Relaxed structures: TiIr4Al5

Films of TiIr4Al5 with (110) faces were cut to different thicknesses. Each has the bulk's composition, and bare surfaces. Indices refer to the conventional cell of the ordered crystal (P4/mmm). The in-plane lattice was held at the bulk's, and all atoms relaxed.

TiIr4Al5 (P4/mmm), relaxed in PBEsol:
{"group": "P4/mmm", "cell": {"a": 2.943, "c": 16.043}, "sites": [["Al", "1d", 0.5, 0.5, 0.5], ["Al", "2h", 0.5, 0.5, 0.1176], ["Al", "2h", 0.5, 0.5, 0.3085], ["Ir", "2g", 0, 0, 0.2142], ["Ir", "2g", 0, 0, 0.4052], ["Ti", "1a", 0, 0, 0]]}

The (110) surface of TiIr4Al5 (P4/mmm), 4.2 Å film, relaxed in r2SCAN:
20
Lattice="16.0688 0 0 0 4.1719 0 0 0 15.0809" pbc="T T F"
Al 5.063 0 6.465
Al 8.034 0 6.463
Al 11.006 0 6.465
Ir 3.56 2.086 6.479
Ir 6.544 2.086 6.509
Ir 9.525 2.086 6.509
Ir 12.508 2.086 6.479
Al 2.11 0 6.57
Al 13.958 0 6.57
Ti 0 2.086 6.648
Ti 0 0 8.432
Al 2.11 2.086 8.511
Al 13.958 2.086 8.511
Ir 3.56 0 8.602
Ir 6.544 0 8.572
Ir 9.525 0 8.572
Ir 12.508 0 8.602
Al 5.063 2.086 8.616
Al 8.034 2.086 8.618
Al 11.006 2.086 8.616

The (110) surface of TiIr4Al5 (P4/mmm), 4.2 Å film, relaxed in PBEsol:
20
Lattice="16.0429 0 0 0 4.1615 0 0 0 15.0809" pbc="T T F"
Al 5.059 0 6.431
Al 8.021 0 6.427
Al 10.984 0 6.431
Ir 3.563 2.081 6.496
Ir 6.538 2.081 6.526
Ir 9.505 2.081 6.526
Ir 12.48 2.081 6.496
Al 2.099 0 6.554
Al 13.944 0 6.554
Ti 0 2.081 6.66
Ti 0 0 8.421
Al 2.099 2.081 8.527
Al 13.944 2.081 8.527
Ir 3.563 0 8.585
Ir 6.538 0 8.555
Ir 9.505 0 8.555
Ir 12.48 0 8.585
Al 5.059 2.081 8.65
Al 10.984 2.081 8.65
Al 8.021 2.081 8.654

The (110) surface of TiIr4Al5 (P4/mmm), 6.2 Å film, relaxed in r2SCAN:
30
Lattice="16.0688 0 0 0 4.1719 0 0 0 17.1619" pbc="T T F"
Al 8.034 0 6.341
Al 5.074 0 6.354
Al 10.995 0 6.354
Al 2.089 0 6.506
Al 13.98 0 6.506
Ir 6.556 2.086 6.539
Ir 9.513 2.086 6.539
Ir 3.529 2.086 6.555
Ir 12.54 2.086 6.555
Ti 0 2.086 6.732
Ti 0 0 8.581
Ir 3.584 0 8.581
Ir 6.552 0 8.581
Ir 9.517 0 8.581
Ir 12.484 0 8.581
Al 2.082 2.086 8.581
Al 5.069 2.086 8.581
Al 8.034 2.086 8.581
Al 10.999 2.086 8.581
Al 13.986 2.086 8.581
Ti 0 2.086 10.43
Ir 3.529 2.086 10.607
Ir 6.556 2.086 10.623
Ir 9.513 2.086 10.623
Ir 12.54 2.086 10.607
Al 2.089 0 10.656
Al 13.98 0 10.656
Al 5.074 0 10.808
Al 8.034 0 10.821
Al 10.995 0 10.808

The (110) surface of TiIr4Al5 (P4/mmm), 6.2 Å film, relaxed in PBEsol:
30
Lattice="16.0429 0 0 0 4.1615 0 0 0 17.1619" pbc="T T F"
Al 5.06 0 6.342
Al 8.021 0 6.332
Al 10.983 0 6.342
Al 2.07 0 6.503
Al 13.973 0 6.503
Ir 6.544 2.081 6.543
Ir 9.499 2.081 6.543
Ir 3.52 2.081 6.563
Ir 12.523 2.081 6.563
Ti 0 2.081 6.752
Ti 0 0 8.581
Ir 3.574 0 8.581
Ir 6.538 0 8.581
Ir 9.505 0 8.581
Ir 12.469 0 8.581
Al 2.066 2.081 8.581
Al 5.059 2.081 8.581
Al 8.021 2.081 8.581
Al 10.984 2.081 8.581
Al 13.976 2.081 8.581
Ti 0 2.081 10.41
Ir 3.52 2.081 10.599
Ir 6.544 2.081 10.619
Ir 9.499 2.081 10.619
Ir 12.523 2.081 10.599
Al 2.07 0 10.658
Al 13.973 0 10.658
Al 5.06 0 10.82
Al 8.021 0 10.83
Al 10.983 0 10.82

The (110) surface of TiIr4Al5 (P4/mmm), 8.3 Å film, relaxed in r2SCAN:
40
Lattice="16.0688 0 0 0 4.1719 0 0 0 19.2428" pbc="T T F"
Al 5.059 0 6.326
Al 8.034 0 6.296
Al 11.009 0 6.326
Al 2.073 0 6.513
Al 13.996 0 6.513
Ir 6.549 2.086 6.525
Ir 9.52 2.086 6.525
Ir 3.519 2.086 6.553
Ir 12.549 2.086 6.553
Ti 0 2.086 6.716
Al 5.06 2.086 8.536
Al 8.034 2.086 8.539
Al 11.009 2.086 8.536
Ti 0 0 8.59
Ir 3.539 0 8.626
Ir 6.543 0 8.597
Ir 9.525 0 8.597
Ir 12.53 0 8.626
Al 2.03 2.086 8.555
Al 14.039 2.086 8.555
Ir 3.539 2.086 10.617
Ir 6.543 2.086 10.646
Ir 9.525 2.086 10.646
Ir 12.53 2.086 10.617
Al 2.03 0 10.688
Al 5.06 0 10.707
Al 8.034 0 10.704
Al 11.009 0 10.707
Al 14.039 0 10.688
Ti 0 2.086 10.653
Ti 0 0 12.527
Ir 3.519 0 12.689
Ir 6.549 0 12.718
Ir 9.52 0 12.718
Ir 12.549 0 12.689
Al 2.073 2.086 12.729
Al 13.996 2.086 12.729
Al 5.059 2.086 12.917
Al 8.034 2.086 12.946
Al 11.009 2.086 12.917

The (110) surface of TiIr4Al5 (P4/mmm), 8.3 Å film, relaxed in PBEsol:
40
Lattice="16.0429 0 0 0 4.1615 0 0 0 19.2428" pbc="T T F"
Al 5.045 0 6.315
Al 8.021 0 6.286
Al 10.998 0 6.315
Al 2.054 0 6.512
Al 13.989 0 6.512
Ir 6.537 2.081 6.533
Ir 9.506 2.081 6.533
Ir 3.509 2.081 6.566
Ir 12.534 2.081 6.566
Ti 0 2.081 6.729
Al 5.047 2.081 8.544
Al 8.021 2.081 8.547
Al 10.996 2.081 8.544
Ti 0 0 8.592
Ir 3.526 0 8.626
Ir 6.53 0 8.594
Ir 9.513 0 8.594
Ir 12.517 0 8.626
Al 2.011 2.081 8.564
Al 14.032 2.081 8.564
Ir 3.526 2.081 10.616
Ir 6.53 2.081 10.648
Ir 9.513 2.081 10.648
Ir 12.517 2.081 10.616
Al 2.011 0 10.678
Al 5.047 0 10.699
Al 8.021 0 10.696
Al 10.996 0 10.699
Al 14.032 0 10.678
Ti 0 2.081 10.651
Ti 0 0 12.514
Ir 3.509 0 12.677
Ir 6.537 0 12.71
Ir 9.506 0 12.71
Ir 12.534 0 12.677
Al 2.054 2.081 12.731
Al 13.989 2.081 12.731
Al 5.045 2.081 12.928
Al 10.998 2.081 12.928
Al 8.021 2.081 12.956
